Relaxed structures from a DFT study of interstitial W in GaAs (F-43m)

They can include metastable forms and reference structures, such as a clean host or a free molecule. Learned potentials proposed many of the starting structures, and made any amorphous part.

A periodic cell (As27Ga27W, charge -1, net moment 1 μB), relaxed in DD-RSH-CAM:
55
Lattice="-8.502 0 8.502 0 8.502 8.502 -8.502 8.502 0" pbc="T T T"
Ga -5.833 5.611 0.223
Ga -2.861 5.655 2.831
Ga -5.673 8.53 2.856
As -9.886 9.925 4.133
As -4.264 4.209 4.24
As -7.094 7.083 4.235
Ga -5.676 5.648 5.644
Ga -8.567 8.474 5.636
Ga -11.45 11.135 5.589
Ga -8.414 2.799 5.65
Ga -0.34 5.554 5.783
As -9.913 6.968 7.042
As -4.265 7.095 7.046
As -7.121 9.906 7.041
As -7.059 4.247 7.102
As -12.827 9.808 7.113
As -10.129 12.535 7.115
Ga -8.461 0.062 8.439
Ga -11.267 2.953 8.429
Ga -2.859 5.637 8.43
Ga -11.348 8.382 8.448
Ga -8.393 5.75 8.539
Ga -5.686 8.511 8.476
Ga -8.562 11.246 8.507
Ga -14.131 11.326 8.499
As -4.226 10.017 9.771
As -9.827 15.522 9.753
As -9.867 4.32 9.913
As -12.805 7.077 9.947
As -9.902 9.744 9.915
As -15.568 9.959 9.923
As -12.673 12.722 9.879
As -6.874 7.024 10.027
As -7.179 12.601 10.024
Ga -2.726 8.551 11.008
Ga -8.437 2.922 11.343
Ga -11.281 11.27 11.278
Ga -8.505 14.16 11.323
Ga -8.418 8.399 11.36
Ga -5.649 11.234 11.368
Ga -13.688 14.228 11.463
As -12.788 9.999 12.749
As -9.823 12.653 12.681
As -9.98 7.095 12.761
As -7.026 9.801 12.809
As -15.738 12.912 12.911
As -12.223 16.165 12.962
Ga -11.278 14.122 13.878
W -13.859 14.277 13.939
Ga -11.383 8.55 14.138
Ga -14.22 11.397 14.167
Ga -14.216 16.827 14.265
As -9.916 9.954 15.533
As -12.92 12.855 15.736
As -15.782 15.373 15.663

A periodic cell (As27Ga27W, charge +5, net moment 1 μB), relaxed in DD-RSH-CAM:
55
Lattice="-8.502 0 8.502 0 8.502 8.502 -8.502 8.502 0" pbc="T T T"
Ga -0.143 0.16 0.138
Ga -2.715 2.739 0.1
Ga -5.671 5.689 0.2
Ga -2.676 0.16 2.67
Ga -0.111 2.727 2.7
Ga -5.642 2.841 2.858
Ga -2.851 5.634 2.859
Ga -8.454 5.656 2.861
Ga -5.667 8.446 2.861
As -4.247 4.238 4.254
As -7.056 7.048 4.261
As -9.889 9.907 4.315
Ga -2.852 2.841 5.649
Ga -11.118 5.687 5.644
Ga -5.66 0.164 5.656
Ga -8.458 2.842 5.671
Ga -5.654 5.636 5.66
Ga -0.189 5.686 5.664
Ga -8.454 8.447 5.651
Ga -2.854 8.448 5.67
Ga -5.658 11.114 5.655
As -7.062 4.239 7.066
As -4.253 7.049 7.059
As -9.879 7.109 7.126
As -12.706 9.916 7.112
As -7.103 9.873 7.109
As -9.925 12.702 7.103
Ga -5.668 2.842 8.461
Ga -8.458 5.634 8.461
Ga -2.854 5.658 8.457
Ga -5.642 8.449 8.458
Ga -11.306 8.509 8.513
Ga -8.49 11.317 8.495
As -9.909 4.307 9.907
As -12.691 7.11 9.941
As -7.122 7.115 9.879
As -15.503 9.907 9.927
As -9.909 9.935 9.907
As -4.308 9.913 9.891
As -12.714 12.704 9.889
As -7.098 12.699 9.935
As -9.905 15.495 9.912
Ga -5.649 5.689 11.12
Ga -8.512 8.514 11.303
Ga -11.323 11.318 11.325
As -9.933 7.114 12.694
As -12.707 9.871 12.712
As -7.111 9.919 12.706
As -9.883 12.7 12.717
As -12.714 15.534 12.735
As -15.553 12.705 12.766
W -14.157 14.138 14.161
As -9.926 9.914 15.508
As -12.756 12.716 15.56
As -15.585 15.533 15.602
